Crystal record: V4W3 (I4/mmm)

The starting structure is a calculated one, made by putting other elements into a structure from the Materials Project or the Crystallography Open Database and relaxing it with the learned potential PET-OMat.

The geometry is from r2SCAN (our DFT code, 500 eV cutoff) under symmetry constraints. Single-point runs followed with the hybrid HSE06 (our DFT code). Values from PBEsol (our DFT code) and the machine-learned potential PET-OMAD-S follow a separate relaxation.

Computing times, on virtual CPUs of a shared AMD EPYC server
Method | k-points | One run
r2SCAN (our DFT code) | 11×11×11 | 51 s on 1 CPU
r2SCAN (VASP) | 11×11×11 | not given
PBEsol (our DFT code) | 11×11×11 | 56 s on 1 CPU
r2SCAN+SOC (our DFT code) | 11×11×11 | 89 s on 2 CPUs
v2-sregTM (VASP) | 11×11×11 | not given
HSE06 (our DFT code) | 10×10×10 | 51 s on 12 CPUs
PET-OMAD-S | n/a | under 1 s on 1 CPU
One run is the wall time to compute the 7-atom cell from scratch, at fixed geometry with those k-points, plus any analysis of its bands, orbitals and charges, which differs between methods.

HSE06 tends to make a metal's bands too wide and its moments too large, so a GGA is often nearer to measurement. The density of states is a broadened average over interpolated bands, and can be 20% or more from the value at the Fermi level itself.

data_V4W3
_symmetry_space_group_name_H-M 'I4/mmm'
_symmetry_Int_Tables_number 139
_cell_length_a 3.07
_cell_length_b 3.07
_cell_length_c 21.304
_cell_angle_alpha 90
_cell_angle_beta 90
_cell_angle_gamma 90
loop_
_atom_site_label
_atom_site_fract_x
_atom_site_fract_y
_atom_site_fract_z
V1 0 0 0.1408
V2 0 0 0.4289
W1 0 0 0
W2 0 0 0.2878

Formation energy (eV/atom): r2SCAN gives −0.059, PBEsol gives −0.062, PET-OMAD-S gives −0.061
Volume per atom (Å³): r2SCAN gives 14.34, PBEsol gives 14.08, PET-OMAD-S gives 14.13
Bulk modulus (GPa): PBEsol gives 246, PET-OMAD-S gives 219
Density of states at E_F (states/eV per atom): r2SCAN gives 0.99, HSE06 gives 0.81, PBEsol gives 0.98
Shear modulus (GPa): PBEsol gives 47, PET-OMAD-S gives 53
Debye temperature from elasticity (K): PBEsol gives 269, PET-OMAD-S gives 286
Highest phonon at Γ (cm⁻¹): PBEsol gives 313, PET-OMAD-S gives 301

It has no band gap in r2SCAN, and the states at the Fermi level are mainly V d and W d. It has none in HSE06 either.

At 0 K, PBEsol finds no imaginary vibration at the zone centre.